Relaxed structures: Ag2CuAl2

One point defect at a time was put into Ag2CuAl2: Cu-on-Al antisite; Cu vacancy. The perfect cell has 35 atoms. Its lattice was held, and the atoms relaxed.

A neutral Cu-on-Al antisite in Ag2CuAl2 (Immm), 35-atom cell, relaxed in PBE (VASP):
35
Lattice="4.4712 1.9621 -6.7952 4.4712 1.9621 6.7952 2.9808 -7.8483 0" pbc="T T T"
Ag 5.968 -0.02 -5.4
Ag 5.962 -3.924 -5.345
Al 4.458 -1.962 -4.159
Al 7.534 -1.961 -4.179
Al 4.485 1.962 -4.159
Al 9.001 -3.879 -2.656
Al 5.962 -3.924 -2.623
Al 2.972 0.019 -2.648
Al 5.971 -0.019 -2.648
Ag 4.477 -5.881 -1.406
Ag 7.47 -5.876 -1.419
Ag 4.454 -1.973 -1.419
Ag 7.446 -1.967 -1.406
Ag 7.461 1.951 -1.416
Cu 3.009 -3.92 0
Cu 5.962 -3.924 0.022
Cu 8.914 -3.928 0
Cu 0.013 -0.003 0.003
Cu 2.981 -0.004 -0.014
Cu 5.961 0.004 -0.014
Cu 8.929 0.003 0.003
Ag 4.486 -5.887 1.398
Ag 7.428 -5.883 1.387
Ag 4.496 -1.965 1.387
Ag 7.438 -1.961 1.398
Ag 7.446 1.982 1.395
Al 8.861 -3.926 2.617
Al 2.994 -0.017 2.622
Al 5.949 0.017 2.622
Cu 5.962 -3.924 2.767
Al 7.408 -5.841 4.142
Al 4.516 -2.007 4.142
Al 7.393 -2.007 4.139
Ag 5.953 0.012 5.38
Ag 5.962 -3.924 5.484

A neutral Cu vacancy in Ag2CuAl2 (Immm), 35-atom cell, relaxed in PBE (VASP):
{"group": "C2/m", "cell": {"a": 9.766, "b": 13.59, "c": 8.395, "beta": 92.9}, "sites": [["Ag", "4g", 0, 0.3964, 0], ["Ag", "8j", 0.0716, 0.1025, 0.2847], ["Ag", "8j", 0.1438, 0.3966, 0.5697], ["Ag", "8j", 0.2136, 0.1028, 0.86], ["Al", "4g", 0, 0.1926, 0], ["Al", "8j", 0.0703, 0.306, 0.2857], ["Al", "8j", 0.1429, 0.1934, 0.5738], ["Al", "8j", 0.2162, 0.3068, 0.8573], ["Cu", "4i", 0.0728, 0.5, 0.2854], ["Cu", "4i", 0.1416, 0, 0.5741], ["Cu", "4i", 0.2071, 0.5, 0.8522]]}
